Crystal record: Cs2PuBr5Cl (Cm)

Cs2PuBr5Cl was built from Cs2PuCl6 (P-3m1) by replacing 83.3% of the Cl by Br in an ordered pattern.

Method
The geometry is from PBEsol (our DFT code, 420 eV cutoff) under symmetry constraints. Single-point runs followed with the hybrid HSE06 (VASP).

Computing times, on virtual CPUs of a shared AMD EPYC server
Method | k-points | One run
PBEsol (our DFT code) | 4×4×4 | 2 min on 2 CPUs
TM (VASP) | 4×4×4 | not given
r2SCAN (VASP) | 4×4×4 | not given
HSE06 (VASP) | 2×2×2 | not given
HSE06+SOC (VASP) | 2×2×2 | not given
One run is the wall time to compute the 9-atom cell from scratch, at fixed geometry with those k-points, plus any analysis of its bands, orbitals and charges, which differs between methods.

The formation energy's elemental references include the Br2 molecule. In compounds of U, Np and Pu the orbital moment opposes the spin and is usually the larger, so a spin moment doesn't compare with a measured moment. Spin-orbit coupling is strong in a 5f shell, and a method leaves it out unless its name or settings say otherwise. Spin-orbit coupling splits 5f bands by about 1 eV, so the gaps, masses and densities of states of a method without it are rough. Energies that count from Pu use its fcc form with parallel spins, and not the stable α phase. PBEsol: Without a Hubbard U, the 5f levels lie too near the Fermi level, and PBEsol's volumes for magnetic 5f compounds are typically 4 to 5% below the measured ones. HSE06: A partly filled 5f shell can settle in one of several states, which need not be the lowest, nor the same in every cell. Bulk Cs2PuBr5Cl was computed with parallel spins. At its relaxed geometry under PBEsol, the lower of two antiparallel starts ends within 15 meV per magnetic atom, so the true order is left open.

Structure
data_Cs2PuBr5Cl
_symmetry_space_group_name_H-M 'Cm'
_symmetry_Int_Tables_number 8
_cell_length_a 13.189
_cell_length_b 7.671
_cell_length_c 6.312
_cell_angle_alpha 90
_cell_angle_beta 90.02
_cell_angle_gamma 90
loop_
_atom_site_label
_atom_site_fract_x
_atom_site_fract_y
_atom_site_fract_z
Br1 0.0855 0.2552 0.7563
Br2 0.4135 0.2459 0.2413
Cl1 0.8364 0 0.7703
Br3 0.1678 0 0.2409
Cs1 0.6674 0 0.2494
Cs2 0.3329 0 0.7487
Pu1 0.9976 0 0.9954

Stability
At 0 K, PBEsol finds no imaginary vibration at the zone centre.

Properties
Property | PBEsol | HSE06
Band gap (eV) | 0.23 | 2.39
Formation energy (eV/atom) | −1.816 | n/a
Spin moment per atom (μB) | 0.44 | 0.44
Volume per atom (Å³) | 35.48 | n/a

The PBEsol gap is so narrow that the bands may be crossed or inverted. The machine-learned potential PET-OMat-S disagrees on the volume per atom, giving 40.20 Å³. r2SCAN in our DFT code has no result, as its electronic state failed the program's own checks.